Relaxed structures: HfPo

One point defect at a time was put into HfPo: Hf vacancy; Po vacancy. The perfect cell has 36 atoms. In each cell the atoms and the lattice relaxed.

A neutral Hf vacancy in HfPo (P63/mmc), 36-atom cell, relaxed in r2SCAN:
{"group": "R-3m", "cell": {"a": 11.648, "c": 23.796}, "sites": [["Hf", "3b", 0, 0, 0.5], ["Hf", "6c", 0, 0, 0.1553], ["Hf", "6c", 0, 0, 0.3373], ["Hf", "18f", 0, 0.3663, 0], ["Hf", "18g", 0, 0.3714, 0.5], ["Po", "18h", 0.1038, 0.5519, 0.2441], ["Po", "18h", 0.1057, 0.2113, 0.2435], ["Po", "18h", 0.1108, 0.2216, 0.9312]]}

A neutral Hf vacancy in HfPo (P63/mmc), 36-atom cell, relaxed in PBEsol:
{"group": "R-3m", "cell": {"a": 11.363, "c": 23.996}, "sites": [["Hf", "3b", 0, 0, 0.5], ["Hf", "6c", 0, 0, 0.1574], ["Hf", "6c", 0, 0, 0.3369], ["Hf", "18f", 0, 0.3607, 0], ["Hf", "18g", 0, 0.3639, 0.5], ["Po", "18h", 0.1046, 0.5523, 0.2453], ["Po", "18h", 0.1064, 0.2128, 0.2451], ["Po", "18h", 0.1094, 0.2189, 0.9293]]}

A neutral Po vacancy in HfPo (P63/mmc), 36-atom cell, relaxed in r2SCAN:
{"group": "R3m", "cell": {"a": 11.515, "c": 24.291}, "sites": [["Hf", "9b", 0.1744, 0.0872, 0.1157], ["Hf", "9b", 0.178, 0.089, 0.9398], ["Hf", "9b", 0.184, 0.092, 0.6235], ["Hf", "9b", 0.1845, 0.0923, 0.4406], ["Hf", "9b", 0.1926, 0.3852, 0.4399], ["Hf", "9b", 0.1954, 0.3908, 0.9393], ["Po", "3a", 0, 0, 0.3365], ["Po", "3a", 0, 0, 0.7197], ["Po", "9b", 0.0981, 0.549, 0.8725], ["Po", "9b", 0.1107, 0.2214, 0.5362], ["Po", "9b", 0.111, 0.222, 0.8416], ["Po", "18c", 0.0187, 0.351, 0.6948]]}

A neutral Po vacancy in HfPo (P63/mmc), 36-atom cell, relaxed in PBEsol:
{"group": "R3m", "cell": {"a": 11.192, "c": 24.55}, "sites": [["Hf", "9b", 0.1841, 0.092, 0.7806], ["Hf", "9b", 0.1853, 0.0926, 0.6078], ["Hf", "9b", 0.1962, 0.3923, 0.1076], ["Hf", "9b", 0.1967, 0.0983, 0.1093], ["Hf", "9b", 0.1981, 0.099, 0.2874], ["Hf", "9b", 0.2, 0.4, 0.6068], ["Po", "3a", 0, 0, 0.0082], ["Po", "3a", 0, 0, 0.3809], ["Po", "9b", 0.1002, 0.5501, 0.5362], ["Po", "9b", 0.1101, 0.2202, 0.5116], ["Po", "9b", 0.1108, 0.2215, 0.2019], ["Po", "18c", 0.0168, 0.3495, 0.3614]]}
